Crystal record: Tm2Co3B6 (Cmmm)

The starting structure is that of Lu2Ni3B6 (Cmmm), with Lu replaced by Tm, and Ni replaced by Co.

Method
VASP relaxed the atoms and the lattice in PBE, with PBE PAW potentials (B, Co, Tm_3), a 520 eV cutoff, Gaussian smearing of 0.1 eV and 5×5×8 k-points along the computed cell's own vectors. The spins are collinear and spin–orbit coupling is left out, so no moment has an orbital part. An atom's moment is the part within a sphere round it, so the atoms' moments needn't add up to the cell's.

Computing times, on virtual CPUs of a shared Intel Xeon server
Method | k-points | Work | Runs | Total CPU time
PBE (VASP) | 5×5×8 | 1 cell of 11 atoms, relaxed | 7 | 3.3 h
A total includes any relaxation, mostly from another method's geometry, and further runs for band edges, spin states, other properties or references, whose cells and meshes can differ.

The 4f electrons of Tm are frozen in the core, as in Tm³⁺, so no computed moment includes theirs. By Hund's rules the free ion has 7 μB, from spin and orbit together, and a crystal's field can lower that. The PBE formation energy is against the pure elements, each relaxed by the same method, and has no fitted corrections. In a test on known compounds, such values lay typically 0.05 eV per atom from measured enthalpies, and over 0.18 in one case of ten. It doesn't show whether the crystal is stable against other compounds.

Structure
The crystal is orthorhombic, Cmmm (No. 65), with a = 7.640 Å, b = 8.497 Å, c = 3.456 Å. These and the sites are of the conventional cell, and the computed one has 11 atoms.

Element | Site | Position | Spin moment in PBE, without the 4f electrons of Tm (μB)
B | 4h | 0.3881, 0, 1/2 | 0.00
B | 8q | 0.2315, 0.1475, 1/2 | 0.00
Co | 4g | 0.2217, 0, 0 | 0.00
Co | 2d | 0, 0, 1/2 | 0.00
Tm | 4i | 0, 0.2793, 0 | 0.00

Results
Net spin moment of the 11-atom cell, without the 4f electrons of Tm: PBE gives 0.00 μB
Formation energy: PBE gives −0.570 eV/atom
Volume: PBE gives 10.20 Å³ per atom

In PBE the state given has no atom with a moment of 0.1 μB or more, and no gap or one of under 0.1 eV. Its spins started with sizes of 2.5 μB on Co. The crystal was first relaxed from a start with parallel spins, and two other patterns of signs were then tried at that geometry. Both ended with much the same moments as the first. An order that wasn't tried may lie lower. The relaxation kept the symmetry of the atoms and their starting spins. Any distortions of under 0.02 Å were then averaged out.